Relaxed structures: SrCuZnGe2

In SrCuZnGe2, every Sr atom was replaced by Ca, Ba or La. Each began in the structure of SrCuZnGe2, and the atoms and the lattice relaxed within its symmetry.

SrCuZnGe2 (I-4m2), relaxed in r2SCAN (our DFT code):
{"group": "I-4m2", "cell": {"a": 4.261, "c": 10.556}, "sites": [["Cu", "2d", 0, 0.5, 0.75], ["Ge", "4e", 0, 0, 0.3792], ["Sr", "2a", 0, 0, 0], ["Zn", "2c", 0, 0.5, 0.25]]}

SrCuZnGe2 (I-4m2), relaxed in optB88-vdW (VASP):
{"group": "I-4m2", "cell": {"a": 4.297, "c": 10.655}, "sites": [["Cu", "2d", 0, 0.5, 0.75], ["Ge", "4e", 0, 0, 0.3795], ["Sr", "2a", 0, 0, 0], ["Zn", "2c", 0, 0.5, 0.25]]}

SrCuZnGe2 (I-4m2), relaxed in BEEF-vdW (VASP):
{"group": "I-4m2", "cell": {"a": 4.333, "c": 10.761}, "sites": [["Cu", "2d", 0, 0.5, 0.75], ["Ge", "4e", 0, 0, 0.3802], ["Sr", "2a", 0, 0, 0], ["Zn", "2c", 0, 0.5, 0.25]]}

SrCuZnGe2 (I-4m2), relaxed in r2SCAN+SOC (our DFT code):
{"group": "I-4m2", "cell": {"a": 4.258, "c": 10.567}, "sites": [["Cu", "2d", 0, 0.5, 0.75], ["Ge", "4e", 0, 0, 0.3792], ["Sr", "2a", 0, 0, 0], ["Zn", "2c", 0, 0.5, 0.25]]}

SrCuZnGe2 (I-4m2), relaxed in HSE06 (our DFT code):
{"group": "I-4m2", "cell": {"a": 4.284, "c": 10.628}, "sites": [["Cu", "2d", 0, 0.5, 0.75], ["Ge", "4e", 0, 0, 0.3808], ["Sr", "2a", 0, 0, 0], ["Zn", "2c", 0, 0.5, 0.25]]}

SrCuZnGe2 (I-4m2), relaxed in HSE12 (our DFT code):
{"group": "I-4m2", "cell": {"a": 4.28, "c": 10.616}, "sites": [["Cu", "2d", 0, 0.5, 0.75], ["Ge", "4e", 0, 0, 0.3812], ["Sr", "2a", 0, 0, 0], ["Zn", "2c", 0, 0.5, 0.25]]}

SrCuZnGe2 (I-4m2), relaxed in vdW-DF-C09 (SIESTA):
{"group": "I-4m2", "cell": {"a": 4.227, "c": 10.61}, "sites": [["Cu", "2d", 0, 0.5, 0.75], ["Ge", "4e", 0, 0, 0.3801], ["Sr", "2a", 0, 0, 0], ["Zn", "2c", 0, 0.5, 0.25]]}

CaCuZnGe2 (I-4m2), relaxed in PBEsol (our DFT code):
{"group": "I-4m2", "cell": {"a": 4.096, "c": 10.505}, "sites": [["Ca", "2a", 0, 0, 0], ["Cu", "2d", 0, 0.5, 0.75], ["Ge", "4e", 0, 0, 0.3829], ["Zn", "2c", 0, 0.5, 0.25]]}

CaCuZnGe2 (I-4m2), relaxed in optB88-vdW (VASP):
{"group": "I-4m2", "cell": {"a": 4.16, "c": 10.67}, "sites": [["Ca", "2a", 0, 0, 0], ["Cu", "2d", 0, 0.5, 0.75], ["Ge", "4e", 0, 0, 0.3834], ["Zn", "2c", 0, 0.5, 0.25]]}

CaCuZnGe2 (I-4m2), relaxed in BEEF-vdW (VASP):
{"group": "I-4m2", "cell": {"a": 4.203, "c": 10.777}, "sites": [["Ca", "2a", 0, 0, 0], ["Cu", "2d", 0, 0.5, 0.75], ["Ge", "4e", 0, 0, 0.3837], ["Zn", "2c", 0, 0.5, 0.25]]}

CaCuZnGe2 (I-4m2), relaxed in r2SCAN+SOC (our DFT code):
{"group": "I-4m2", "cell": {"a": 4.129, "c": 10.548}, "sites": [["Ca", "2a", 0, 0, 0], ["Cu", "2d", 0, 0.5, 0.75], ["Ge", "4e", 0, 0, 0.383], ["Zn", "2c", 0, 0.5, 0.25]]}

CaCuZnGe2 (I-4m2), relaxed in HSE06 (our DFT code):
{"group": "I-4m2", "cell": {"a": 4.159, "c": 10.62}, "sites": [["Ca", "2a", 0, 0, 0], ["Cu", "2d", 0, 0.5, 0.75], ["Ge", "4e", 0, 0, 0.3841], ["Zn", "2c", 0, 0.5, 0.25]]}

CaCuZnGe2 (I-4m2), relaxed in HSE12 (our DFT code):
{"group": "I-4m2", "cell": {"a": 4.156, "c": 10.612}, "sites": [["Ca", "2a", 0, 0, 0], ["Cu", "2d", 0, 0.5, 0.75], ["Ge", "4e", 0, 0, 0.3844], ["Zn", "2c", 0, 0.5, 0.25]]}

BaCuZnGe2 (I-4m2), relaxed in PBEsol (our DFT code):
{"group": "I-4m2", "cell": {"a": 4.372, "c": 10.475}, "sites": [["Ba", "2a", 0, 0, 0], ["Cu", "2d", 0, 0.5, 0.75], ["Ge", "4e", 0, 0, 0.3743], ["Zn", "2c", 0, 0.5, 0.25]]}

BaCuZnGe2 (I-4m2), relaxed in optB88-vdW (VASP):
{"group": "I-4m2", "cell": {"a": 4.457, "c": 10.659}, "sites": [["Ba", "2a", 0, 0, 0], ["Cu", "2d", 0, 0.5, 0.75], ["Ge", "4e", 0, 0, 0.3747], ["Zn", "2c", 0, 0.5, 0.25]]}

BaCuZnGe2 (I-4m2), relaxed in BEEF-vdW (VASP):
{"group": "I-4m2", "cell": {"a": 4.495, "c": 10.751}, "sites": [["Ba", "2a", 0, 0, 0], ["Cu", "2d", 0, 0.5, 0.75], ["Ge", "4e", 0, 0, 0.3758], ["Zn", "2c", 0, 0.5, 0.25]]}

BaCuZnGe2 (I-4m2), relaxed in r2SCAN+SOC (our DFT code):
{"group": "I-4m2", "cell": {"a": 4.418, "c": 10.61}, "sites": [["Ba", "2a", 0, 0, 0], ["Cu", "2d", 0, 0.5, 0.75], ["Ge", "4e", 0, 0, 0.3742], ["Zn", "2c", 0, 0.5, 0.25]]}

BaCuZnGe2 (I-4m2), relaxed in HSE06 (our DFT code):
{"group": "I-4m2", "cell": {"a": 4.44, "c": 10.635}, "sites": [["Ba", "2a", 0, 0, 0], ["Cu", "2d", 0, 0.5, 0.75], ["Ge", "4e", 0, 0, 0.3771], ["Zn", "2c", 0, 0.5, 0.25]]}

BaCuZnGe2 (I-4m2), relaxed in HSE12 (our DFT code):
{"group": "I-4m2", "cell": {"a": 4.438, "c": 10.622}, "sites": [["Ba", "2a", 0, 0, 0], ["Cu", "2d", 0, 0.5, 0.75], ["Ge", "4e", 0, 0, 0.3776], ["Zn", "2c", 0, 0.5, 0.25]]}

LaCuZnGe2 (I-4m2), relaxed in PBEsol (our DFT code):
{"group": "I-4m2", "cell": {"a": 4.21, "c": 10.311}, "sites": [["Cu", "2d", 0, 0.5, 0.75], ["Ge", "4e", 0, 0, 0.3785], ["La", "2a", 0, 0, 0], ["Zn", "2c", 0, 0.5, 0.25]]}

LaCuZnGe2 (I-4m2), relaxed in optB88-vdW (VASP):
{"group": "I-4m2", "cell": {"a": 4.28, "c": 10.494}, "sites": [["Cu", "2d", 0, 0.5, 0.75], ["Ge", "4e", 0, 0, 0.3789], ["La", "2a", 0, 0, 0], ["Zn", "2c", 0, 0.5, 0.25]]}

LaCuZnGe2 (I-4m2), relaxed in BEEF-vdW (VASP):
{"group": "I-4m2", "cell": {"a": 4.298, "c": 10.588}, "sites": [["Cu", "2d", 0, 0.5, 0.75], ["Ge", "4e", 0, 0, 0.3798], ["La", "2a", 0, 0, 0], ["Zn", "2c", 0, 0.5, 0.25]]}

LaCuZnGe2 (I-4m2), relaxed in r2SCAN+SOC (our DFT code):
{"group": "I-4m2", "cell": {"a": 4.265, "c": 10.338}, "sites": [["Cu", "2d", 0, 0.5, 0.75], ["Ge", "4e", 0, 0, 0.3782], ["La", "2a", 0, 0, 0], ["Zn", "2c", 0, 0.5, 0.25]]}

LaCuZnGe2 (I-4m2), relaxed in HSE06 (our DFT code):
{"group": "I-4m2", "cell": {"a": 4.265, "c": 10.448}, "sites": [["Cu", "2d", 0, 0.5, 0.75], ["Ge", "4e", 0, 0, 0.3803], ["La", "2a", 0, 0, 0], ["Zn", "2c", 0, 0.5, 0.25]]}

LaCuZnGe2 (I-4m2), relaxed in HSE12 (our DFT code):
{"group": "I-4m2", "cell": {"a": 4.266, "c": 10.425}, "sites": [["Cu", "2d", 0, 0.5, 0.75], ["Ge", "4e", 0, 0, 0.3806], ["La", "2a", 0, 0, 0], ["Zn", "2c", 0, 0.5, 0.25]]}

LaCuZnGe2 (I-4m2), relaxed in vdW-DF-C09 (SIESTA):
{"group": "I-4m2", "cell": {"a": 4.223, "c": 10.361}, "sites": [["Cu", "2d", 0, 0.5, 0.75], ["Ge", "4e", 0, 0, 0.3787], ["La", "2a", 0, 0, 0], ["Zn", "2c", 0, 0.5, 0.25]]}

LaCuZnGe2 (I-4m2), held on the lattice of SrCuZnGe2, relaxed in r2SCAN (our DFT code):
{"group": "I-4m2", "cell": {"a": 4.261, "c": 10.556}, "sites": [["Cu", "2d", 0, 0.5, 0.75], ["Ge", "4e", 0, 0, 0.3788], ["La", "2a", 0, 0, 0], ["Zn", "2c", 0, 0.5, 0.25]]}

LaCuZnGe2 (I-4m2), held on the lattice of SrCuZnGe2, relaxed in PBEsol (our DFT code):
{"group": "I-4m2", "cell": {"a": 4.221, "c": 10.483}, "sites": [["Cu", "2d", 0, 0.5, 0.75], ["Ge", "4e", 0, 0, 0.3787], ["La", "2a", 0, 0, 0], ["Zn", "2c", 0, 0.5, 0.25]]}

LaCuZnGe2 (I-4m2), held on the lattice of SrCuZnGe2, relaxed in optB88-vdW (VASP):
{"group": "I-4m2", "cell": {"a": 4.297, "c": 10.656}, "sites": [["Cu", "2d", 0, 0.5, 0.75], ["Ge", "4e", 0, 0, 0.3792], ["La", "2a", 0, 0, 0], ["Zn", "2c", 0, 0.5, 0.25]]}

LaCuZnGe2 (I-4m2), held on the lattice of SrCuZnGe2, relaxed in BEEF-vdW (VASP):
{"group": "I-4m2", "cell": {"a": 4.334, "c": 10.761}, "sites": [["Cu", "2d", 0, 0.5, 0.75], ["Ge", "4e", 0, 0, 0.38], ["La", "2a", 0, 0, 0], ["Zn", "2c", 0, 0.5, 0.25]]}

LaCuZnGe2 (I-4m2), held on the lattice of SrCuZnGe2, relaxed in r2SCAN+SOC (our DFT code):
{"group": "I-4m2", "cell": {"a": 4.258, "c": 10.567}, "sites": [["Cu", "2d", 0, 0.5, 0.75], ["Ge", "4e", 0, 0, 0.3787], ["La", "2a", 0, 0, 0], ["Zn", "2c", 0, 0.5, 0.25]]}

LaCuZnGe2 (I-4m2), held on the lattice of SrCuZnGe2, relaxed in HSE06 (our DFT code):
{"group": "I-4m2", "cell": {"a": 4.285, "c": 10.626}, "sites": [["Cu", "2d", 0, 0.5, 0.75], ["Ge", "4e", 0, 0, 0.3807], ["La", "2a", 0, 0, 0], ["Zn", "2c", 0, 0.5, 0.25]]}

LaCuZnGe2 (I-4m2), held on the lattice of SrCuZnGe2, relaxed in HSE12 (our DFT code):
{"group": "I-4m2", "cell": {"a": 4.281, "c": 10.616}, "sites": [["Cu", "2d", 0, 0.5, 0.75], ["Ge", "4e", 0, 0, 0.381], ["La", "2a", 0, 0, 0], ["Zn", "2c", 0, 0.5, 0.25]]}
